Trigonal Be2Zn5S7 from first principles

Be2Zn5S7 was derived from Mg2Zn5S7 (R3m; itself made from ZnS by substitution) by replacing Mg by Be.

Our DFT code relaxed the cell in r2SCAN, with our DFT code's soft PAW datasets, plane waves to 500 eV, Gaussian smearing of 0.02 eV. A copy was also relaxed with the hybrid HSE06 (our DFT code) and PBEsol (our DFT code).

Computing times, on virtual CPUs of a shared AMD EPYC server
Method | k-points | One run
r2SCAN (our DFT code) | 7×7×7 | 1.9 min on 1 CPU
PBEsol (our DFT code) | 7×7×7 | 70 s on 1 CPU
MS1 (VASP) | 7×7×7 | not given
r2SCAN+rVV10 (our DFT code) | 7×7×7 | 66 s on 1 CPU
HSE06 (our DFT code) | 4×4×4 | 92 s on 2 CPUs
HISS (our DFT code) | 4×4×4 | 97 s on 2 CPUs
One run is the wall time to compute the 14-atom cell from scratch, at fixed geometry with those k-points, plus any analysis of its bands, orbitals and charges, which differs between methods. Semilocal runs correct the energies, forces and stresses of HSE06 (our DFT code) and HISS (our DFT code) for a coarse k-mesh, and a single run's time leaves them out.

The formation energy's elemental references include the S8 molecule. The HSE06 k-mesh is coarse, which can put its gap about 0.1 eV off.

data_Be2Zn5S7
_symmetry_space_group_name_H-M 'R3m'
_symmetry_Int_Tables_number 160
_cell_length_a 3.704
_cell_length_b 3.704
_cell_length_c 64.058
_cell_angle_alpha 90
_cell_angle_beta 90
_cell_angle_gamma 120
loop_
_atom_site_label
_atom_site_fract_x
_atom_site_fract_y
_atom_site_fract_z
Be1 0 0 0.7169
Be2 0 0 0.4264
S1 0 0 0.0404
S2 0 0 0.7497
S3 0 0 0.4593
S4 0 0 0.8421
S5 0 0 0.5584
S6 0 0 0.9411
S7 0 0 0.324
Zn1 0 0 0.0041
Zn2 0 0 0.806
Zn3 0 0 0.5222
Zn4 0 0 0.905
Zn5 0 0 0.2878

Be has 4 S at 2.10 to 2.23 Å; Zn has 4 S at 2.30 to 2.33 Å.

Property | r2SCAN | HSE06 | PBEsol
Band gap (eV) | 3.12 | 3.70 | 2.50
Formation energy (eV/atom) | −1.024 | −0.988 | −0.870
Volume per atom (Å³) | 18.12 | 18.35 | 17.79
Bulk modulus (GPa) | 82 | n/a | 83
Harmonic-mean electron mass (m_e) | 0.269 | 0.267 | n/a
Harmonic-mean hole mass (m_e) | 0.56 | 0.55 | n/a

In r2SCAN the gap is direct; the valence edge is mainly S p; the conduction edge is mainly Zn s and S s.

At 0 K, PBEsol finds no imaginary vibration at the zone centre.